NiPtAl2O8 (Pmmm)

NiPtAl2O8 was modelled from PtAlO4 (I41md) by rearranging the Al and Pt atoms into a pattern of space group Pmmm, then replacing 50% of the Pt by Ni in an ordered pattern.

The geometry is from r2SCAN (VASP, 520 eV cutoff) under symmetry constraints. Values from PBEsol (VASP), the machine-learned potential MACE-MPA-0 and TPSS (VASP) follow a separate relaxation.

Computing times, on virtual CPUs of a shared Intel Xeon server
Method | k-points | One run
r2SCAN (VASP) | 10×5×5 | not given
r2SCAN (GPAW) | 10×5×5 | 6.1 min on 8 CPUs
PBEsol (VASP) | 10×5×5 | not given
r2SCAN+SOC (VASP) | 10×5×5 | not given
TPSS (VASP) | 10×5×5 | not given
MACE-MPA-0 | n/a | under 1 s on 1 CPU
PBEsol+DMFT (w2dynamics) | 12×6×6 | not given
One run is the wall time to compute the 12-atom cell from scratch, at fixed geometry with those k-points, plus any analysis of its bands, orbitals and charges, which differs between methods. DMFT's k-points and times are for primitive cells, which can have fewer atoms, and one run covers its bands and all the iterations of its loop.

The properties listed below are for a state with no moment on Ni. The density of states is a broadened average over interpolated bands, and can be 20% or more from the value at the Fermi level itself.

The crystal is orthorhombic (Pmmm). Its primitive cell in POSCAR format:
NiPtAl2O8
1.0
0 0 -2.932
0 6.2025 0
6.2281 0 0
O Al Ni Pt
8 2 1 1
Direct
0.4928 0.2994 0
0.4928 0.7906 0.5
0.9928 0.9963 0.191
0.9928 0.4963 0.69
0.4928 0.6932 0
0.4928 0.202 0.5
0.9928 0.9963 0.809
0.9928 0.4963 0.31
0.4928 0.9963 0
0.9928 0.4963 0
0.4928 0.4963 0.5
0.9928 0.9963 0.5

Property | Method and value
Formation energy (eV/atom) | r2SCAN gives −1.617, PBEsol gives −1.515, TPSS gives −1.433
Volume per atom (Å³) | r2SCAN gives 9.44, PBEsol gives 9.45, MACE-MPA-0 gives 10.08, TPSS gives 9.63
Density of states within 0.4 eV of E_F (states/eV per atom) | r2SCAN gives 0.48, PBEsol gives 0.54, TPSS gives 0.52

It has no band gap in r2SCAN, and the states at the Fermi level are mainly O p. The hybrid HSE06 in the program VASP has no result, as it failed a test of convergence. Dynamical mean-field theory (PBEsol+DMFT in w2dynamics; U = 8.9 eV and J = 0.93 eV on Ni d; a static U of 8 eV on O p) describes the paramagnet at 600 K. Such results depend on U and J, and some true Mott insulators stay metals. The paramagnet is a Fermi liquid. It has a mass enhancement of 1.0 and no large unscreened d moment.

At 0 K, PBEsol finds a vibration that is very soft or unstable.